Relaxed structures: V4HCl

In V4HCl, every V atom was replaced by Ti or Ni. Each began in the structure of V4HCl, and the atoms and the lattice relaxed within its symmetry.

Ni4HCl (P-1), held on the lattice of V4HCl, spin-polarized, relaxed in PBE (VASP):
{"group": "P-1", "cell": {"a": 2.771, "b": 5.035, "c": 5.268, "alpha": 95.66, "beta": 93.56, "gamma": 97.34}, "sites": [["Cl", "1a", 0, 0, 0], ["H", "1f", 0.5, 0, 0.5], ["Ni", "2i", 0.0442, 0.7516, 0.5992], ["Ni", "2i", 0.4922, 0.6198, 0.2165]]}
